Relaxed structures: KScHf2O6

In KScHf2O6, every Sc atom was replaced by Al or In. Each began in the structure of KScHf2O6, and the atoms and the lattice relaxed within its symmetry.

KScHf2O6 (P4/mmm), unstable to distortion according to a learned potential, relaxed in r2SCAN (VASP):
{"group": "P4/mmm", "cell": {"a": 4.022, "c": 8.114}, "sites": [["Hf", "2g", 0, 0, 0.2461], ["K", "1d", 0.5, 0.5, 0.5], ["O", "1a", 0, 0, 0], ["O", "1b", 0, 0, 0.5], ["O", "4i", 0, 0.5, 0.2044], ["Sc", "1c", 0.5, 0.5, 0]]}

KInHf2O6 (P4/mmm), unstable to distortion according to a learned potential, relaxed in PBEsol (VASP):
{"group": "P4/mmm", "cell": {"a": 4.063, "c": 8.09}, "sites": [["Hf", "2g", 0, 0, 0.2463], ["In", "1c", 0.5, 0.5, 0], ["K", "1d", 0.5, 0.5, 0.5], ["O", "1a", 0, 0, 0], ["O", "1b", 0, 0, 0.5], ["O", "4i", 0, 0.5, 0.2111]]}

KAlHf2O6 (P4/mmm), held on the lattice of KScHf2O6, relaxed in r2SCAN (VASP):
{"group": "P4/mmm", "cell": {"a": 4.022, "c": 8.114}, "sites": [["Al", "1c", 0.5, 0.5, 0], ["Hf", "2g", 0, 0, 0.2418], ["K", "1d", 0.5, 0.5, 0.5], ["O", "1a", 0, 0, 0], ["O", "1b", 0, 0, 0.5], ["O", "4i", 0, 0.5, 0.1985]]}

KAlHf2O6 (P4/mmm), held on the lattice of KScHf2O6, relaxed in PBEsol (VASP):
{"group": "P4/mmm", "cell": {"a": 4.009, "c": 8.115}, "sites": [["Al", "1c", 0.5, 0.5, 0], ["Hf", "2g", 0, 0, 0.2427], ["K", "1d", 0.5, 0.5, 0.5], ["O", "1a", 0, 0, 0], ["O", "1b", 0, 0, 0.5], ["O", "4i", 0, 0.5, 0.1992]]}
